Computed properties of Pb3H4Br2 (P-3m1)

Pb3H4Br2 was built from Sn3Cl4Br2 (P-3m1) by replacing Sn by Pb, then replacing Cl by H.

VASP relaxed the cell in HSE06, with PBE PAW potentials (H, Br, Pb_d), a 520 eV cutoff, Gaussian smearing of 0.02 eV, 25% exact exchange screened at 0.2 1/Å, and energies, forces and stresses corrected to twice the k-points along each axis by r2SCAN's change. A copy was also relaxed with r2SCAN (VASP) and the machine-learned potential SevenNet-l3i5.

Computing times, on virtual CPUs of a shared Intel Xeon server
Method | k-points | One run
HSE06 (VASP) | 3×3×1 | not given
r2SCAN (VASP) | 7×7×2 | not given
MS2 (GPAW) | 7×7×2 | 2.6 min on 2 CPUs
CAM-B3LYP (VASP) | 4×4×1 | not given
HSE06+BSE (VASP) | 8×8×3 | not given
SevenNet-l3i5 | n/a | under 1 s on 1 CPU
One run is the wall time to compute the 9-atom cell from scratch, at fixed geometry with those k-points, plus any analysis of its bands, orbitals and charges, which differs between methods. Semilocal runs correct the energies, forces and stresses of HSE06 (VASP) for a coarse k-mesh, and a single run's time leaves them out. The time of a method with +BSE in its name includes its semilocal bands and screening, but not the run whose gap it borrows.

An atom moved by 1.0 Å as the cell relaxed, so its bonds may not be those that it was built with. The cell's proportions changed by 30% as it relaxed. A machine-learned potential finds that this structure, once disturbed, distorts and gains at least 48 meV per atom. Spin-orbit coupling is left out of the properties listed below, though the crystal holds Pb. The formation energy's elemental references include the Br2 molecule. The HSE06 k-mesh is coarse, which can put its gap about 0.1 eV off.

Method | Band gap (eV) | Formation energy (eV/atom) | Volume per atom (Å³) | Bulk modulus (GPa)
HSE06 | 0.81 | 0.000 | 22.70 | 10
r2SCAN | 0.40 | −0.071 | 21.91 | 18
SevenNet-l3i5 | n/a | 0.076 | 25.54 | n/a

In HSE06 the gap is indirect. CAM-B3LYP typically makes a semiconductor's gap 2.5 eV too wide. The hybrid CAM-B3LYP in the program VASP disagrees on the band gap, giving 2.90 eV. Local-orbital LDA in the program SIESTA disagrees on the band gap, giving 0.00 eV. Excitons were added by the Bethe-Salpeter equation (HSE06+BSE, in VASP), on r2SCAN bands moved rigidly to the gap of HSE06. In tests, such excitons' binding energies lay 10 to 90% above those of published calculations. The ions are held still. In a polar crystal their screening weakens the real binding, at times severalfold if it is well under 1 eV. HSE06's gap is often 1 to 3 eV too narrow in a wide-gap crystal, and about 1 eV in a thin film, which puts the excitons too low by as much, and an index up to 15% too high. In HSE06+BSE, the lowest direct exciton's binding energy is 0.42 eV and the lowest bright exciton's energy is 2.39 eV. The binding energy counts from the smallest direct gap, and that exciton is bright.

At 0 K, PBEsol in the program GPAW finds it unstable, with imaginary vibration at the zone centre (down to 328i cm⁻¹).

Trigonal, P-3m1 (No. 164), with a = 4.137 Å, c = 13.783 Å
H 2c (0, 0, 0.1774), 2d (1/3, 2/3, 0.0534)
Br 2d (2/3, 1/3, 0.3644)
Pb 1a (0, 0, 0), 2d (1/3, 2/3, 0.2345)